Relaxed structures: ScRhCoIn

Films of ScRhCoIn with (110) faces were cut to different thicknesses. Each has the bulk's composition, and bare surfaces. The in-plane lattice was held at the bulk's, and all atoms relaxed.

The (110) surface of ScRhCoIn (F-43m), 4.4 Å film, relaxed in r2SCAN:
8
Lattice="6.2885 0 0 0 4.4466 0 0 0 15.2092" pbc="T T F"
In 6.248 2.223 6.283
Sc 3.124 2.223 6.389
Rh 1.423 0 6.754
Co 4.926 0 6.859
Co 1.782 2.223 8.35
Rh 4.567 2.223 8.456
Sc 6.268 0 8.82
In 3.104 0 8.926

The (110) surface of ScRhCoIn (F-43m), 4.4 Å film, relaxed in PBEsol:
8
Lattice="6.2485 0 0 0 4.4184 0 0 0 15.2092" pbc="T T F"
In 6.208 2.209 6.278
Sc 3.097 2.209 6.377
Rh 1.413 0 6.768
Co 4.903 0 6.886
Co 1.779 2.209 8.324
Rh 4.537 2.209 8.441
Sc 6.221 0 8.833
In 3.084 0 8.931

The (110) surface of ScRhCoIn (F-43m), 4.4 Å film, relaxed in r2SCAN+rVV10:
8
Lattice="6.2658 0 0 0 4.4306 0 0 0 15.2092" pbc="T T F"
In 6.226 2.215 6.279
Sc 3.114 2.215 6.38
Rh 1.421 0 6.757
Co 4.904 0 6.86
Co 1.771 2.215 8.349
Rh 4.554 2.215 8.452
Sc 6.247 0 8.829
In 3.093 0 8.93

The (110) surface of ScRhCoIn (F-43m), 6.6 Å film, relaxed in r2SCAN:
12
Lattice="6.2885 0 0 0 4.4466 0 0 0 17.4183" pbc="T T F"
In 6.242 2.223 6.29
Sc 3.134 2.223 6.531
Rh 1.479 0 6.635
Co 4.84 0 6.712
Sc 0.016 0 8.709
In 3.151 0 8.709
Co 1.597 2.223 8.709
Rh 4.721 2.223 8.709
Co 4.84 0 10.706
Rh 1.479 0 10.784
Sc 3.134 2.223 10.887
In 6.242 2.223 11.128

The (110) surface of ScRhCoIn (F-43m), 6.6 Å film, relaxed in PBEsol:
12
Lattice="6.2485 0 0 0 4.4184 0 0 0 17.4183" pbc="T T F"
In 6.201 2.209 6.302
Sc 3.11 2.209 6.542
Rh 1.468 0 6.642
Co 4.812 0 6.731
Sc 0.017 0 8.709
In 3.128 0 8.709
Co 1.6 2.209 8.709
Rh 4.688 2.209 8.709
Co 4.812 0 10.688
Rh 1.468 0 10.777
Sc 3.11 2.209 10.876
In 6.201 2.209 11.116

The (110) surface of ScRhCoIn (F-43m), 6.6 Å film, relaxed in r2SCAN+rVV10:
12
Lattice="6.2658 0 0 0 4.4306 0 0 0 17.4183" pbc="T T F"
In 6.219 2.215 6.295
Sc 3.124 2.215 6.526
Rh 1.475 0 6.638
Co 4.82 0 6.715
Sc 0.016 0 8.709
In 3.139 0 8.709
Co 1.59 2.215 8.709
Rh 4.705 2.215 8.709
Co 4.82 0 10.703
Rh 1.475 0 10.781
Sc 3.124 2.215 10.892
In 6.219 2.215 11.123

The (110) surface of ScRhCoIn (F-43m), 8.8 Å film, relaxed in r2SCAN:
16
Lattice="6.2885 0 0 0 4.4466 0 0 0 19.6275" pbc="T T F"
In 6.237 2.223 6.238
Sc 3.123 2.223 6.475
Rh 1.447 0 6.643
Co 4.864 0 6.718
Co 1.584 2.223 8.612
Rh 4.734 2.223 8.631
In 3.149 0 8.721
Sc 0.017 0 8.761
In 0.005 2.223 10.906
Sc 3.161 2.223 10.866
Rh 1.59 0 10.997
Co 4.728 0 11.016
Co 1.72 2.223 12.91
Rh 4.591 2.223 12.984
Sc 6.267 0 13.153
In 3.092 0 13.389

The (110) surface of ScRhCoIn (F-43m), 8.8 Å film, relaxed in PBEsol:
16
Lattice="6.2485 0 0 0 4.4184 0 0 0 19.6275" pbc="T T F"
In 6.198 2.209 6.249
Sc 3.095 2.209 6.489
Rh 1.43 0 6.666
Co 4.848 0 6.75
Co 1.58 2.209 8.606
Rh 4.701 2.209 8.622
In 3.127 0 8.735
Sc 0.016 0 8.781
Sc 3.14 2.209 10.846
In 0.002 2.209 10.893
Rh 1.576 0 11.005
Co 4.704 0 11.021
Co 1.724 2.209 12.878
Rh 4.555 2.209 12.962
Sc 6.219 0 13.138
In 3.073 0 13.378

The (110) surface of ScRhCoIn (F-43m), 8.8 Å film, relaxed in r2SCAN+rVV10:
16
Lattice="6.2658 0 0 0 4.4306 0 0 0 19.6275" pbc="T T F"
In 6.214 2.215 6.246
Sc 3.112 2.215 6.472
Rh 1.445 0 6.651
Co 4.843 0 6.724
Co 1.577 2.215 8.616
Rh 4.717 2.215 8.633
In 3.137 0 8.726
Sc 0.017 0 8.767
In 0.005 2.215 10.902
Sc 3.15 2.215 10.861
Rh 1.584 0 10.994
Co 4.71 0 11.011
Co 1.711 2.215 12.903
Rh 4.578 2.215 12.977
Sc 6.245 0 13.155
In 3.081 0 13.381

The (110) surface of ScRhCoIn (F-43m), 11.0 Å film, relaxed in r2SCAN:
20
Lattice="6.2885 0 0 0 4.4466 0 0 0 21.8367" pbc="T T F"
In 6.233 2.223 6.244
Sc 3.122 2.223 6.478
Rh 1.45 0 6.627
Co 4.859 0 6.698
Co 1.59 2.223 8.65
Sc 0.007 0 8.723
In 3.151 0 8.691
Rh 4.719 2.223 8.655
Rh 1.601 0 10.918
Co 4.709 0 10.918
In 0.004 2.223 10.918
Sc 3.166 2.223 10.918
Sc 0.007 0 13.113
In 3.151 0 13.145
Co 1.59 2.223 13.187
Rh 4.719 2.223 13.181
Co 4.859 0 15.139
Rh 1.45 0 15.21
Sc 3.122 2.223 15.358
In 6.233 2.223 15.593

The (110) surface of ScRhCoIn (F-43m), 11.0 Å film, relaxed in PBEsol:
20
Lattice="6.2485 0 0 0 4.4184 0 0 0 21.8367" pbc="T T F"
In 6.194 2.209 6.27
Sc 3.096 2.209 6.505
Rh 1.436 0 6.653
Co 4.837 0 6.735
Sc 0.007 0 8.744
In 3.129 0 8.708
Co 1.586 2.209 8.658
Rh 4.688 2.209 8.662
Rh 1.59 0 10.918
Co 4.676 0 10.918
In 0.002 2.209 10.918
Sc 3.146 2.209 10.918
Sc 0.007 0 13.093
In 3.129 0 13.128
Co 1.586 2.209 13.178
Rh 4.688 2.209 13.175
Co 4.837 0 15.101
Rh 1.436 0 15.184
Sc 3.096 2.209 15.332
In 6.194 2.209 15.567

The (110) surface of ScRhCoIn (F-43m), 11.0 Å film, relaxed in r2SCAN+rVV10:
20
Lattice="6.2658 0 0 0 4.4306 0 0 0 21.8367" pbc="T T F"
In 6.211 2.215 6.257
Sc 3.112 2.215 6.48
Rh 1.447 0 6.638
Co 4.838 0 6.708
Sc 0.007 0 8.732
In 3.139 0 8.699
Co 1.582 2.215 8.658
Rh 4.703 2.215 8.662
Rh 1.595 0 10.918
Co 4.693 0 10.918
In 0.003 2.215 10.918
Sc 3.154 2.215 10.918
Sc 0.007 0 13.105
In 3.139 0 13.137
Co 1.582 2.215 13.179
Rh 4.703 2.215 13.174
Co 4.838 0 15.129
Rh 1.447 0 15.199
Sc 3.112 2.215 15.357
In 6.211 2.215 15.579
